Computed properties of LaInC (P4/nmm)

LaInC was derived from LaInO (P4/nmm) by replacing O by C.

How was it computed?
Our DFT code relaxed the cell in r2SCAN, with our DFT code's soft PAW datasets, plane waves to 500 eV, Gaussian smearing of 0.1 eV. A copy was also relaxed with the hybrid HSE06 (our DFT code).

Computing times, on virtual CPUs of a shared AMD EPYC server
Method | k-points | One run
r2SCAN (our DFT code) | 9×9×5 | 28 s on 1 CPU
r2SCAN+rVV10 (our DFT code) | 9×9×5 | 21 s on 1 CPU
rMS-RPBEl (VASP) | 9×9×5 | not given
HSE06 (our DFT code) | 7×7×4 | 64 s on 2 CPUs
One run is the wall time to compute the 6-atom cell from scratch, at fixed geometry with those k-points, plus any analysis of its bands, orbitals and charges, which differs between methods.

A machine-learned potential finds that this structure, once disturbed, distorts and gains at least 602 meV per atom. The formation energy's elemental references include diamond-cubic C. The plasma energy is the unscreened one, from the bands' slopes on the Fermi surface, which was sampled on a fine grid of its own, and not on the k-mesh. It is not the plasmon's energy, which is shifted by transitions between bands. Among metals that have been measured, Drude fits to optical data mostly come within 10% of such values for simple and noble metals. They are up to about 40% lower for transition metals and their compounds, and lower still for strongly correlated ones. The mean over directions is a root mean square, and can be far from the value in any one direction: here the values in the basal plane and along c differ by a factor of up to 2.6. The product ρλ of resistivity and mean free path follows from the Fermi surface alone, which was sampled on a fine grid of its own, and not on the k-mesh. It assumes one mean free path λ for all electrons, and gives neither ρ nor λ by itself. The smaller it is, the less resistivity a thin film's or wire's surfaces add. As a guide to real films it is rough: among metals that have been measured, fits to resistivity against thickness match it for some, and are larger for most, at times tenfold. The mean over directions is a harmonic one, and can be far from the value in any one direction: here the values in the basal plane and along c differ by a factor of up to 4.9. HSE06 tends to make a metal's bands too wide and its moments too large, so a GGA is often nearer to measurement.

Where are the atoms?
The crystal is tetragonal (P4/nmm). Its primitive cell in POSCAR format:
LaInC
1.0
3.9132 0 0
0 3.9132 0
0 0 9.6582
C In La
2 2 2
Direct
0 0 0
0.5 0.5 0
0.5 0 0.5787
0 0.5 0.4213
0.5 0 0.1538
0 0.5 0.8462

What does the calculation predict?
Property | r2SCAN | HSE06
Formation energy (eV/atom) | 0.288 | 0.442
Volume per atom (Å³) | 24.65 | 24.51
Drude plasma energy (mean over directions), in eV | 4.85 | n/a
Resistivity times mean free path, ρλ (mean over directions), in 10⁻¹⁶ Ω m² | 14.9 | n/a

It has no band gap in r2SCAN, and the states at the Fermi level are mainly In p and C p. It has none in HSE06 either. LDA in the program GPAW has no result, as it didn't converge within the allowed steps. MS-B86bl in the program VASP has no result, as it failed a test of convergence.

What is known of its stability?
At 0 K, PBEsol in our DFT code finds it unstable, with imaginary vibration at the zone centre (down to 65i cm⁻¹). In r2SCAN it is unstable against its elements.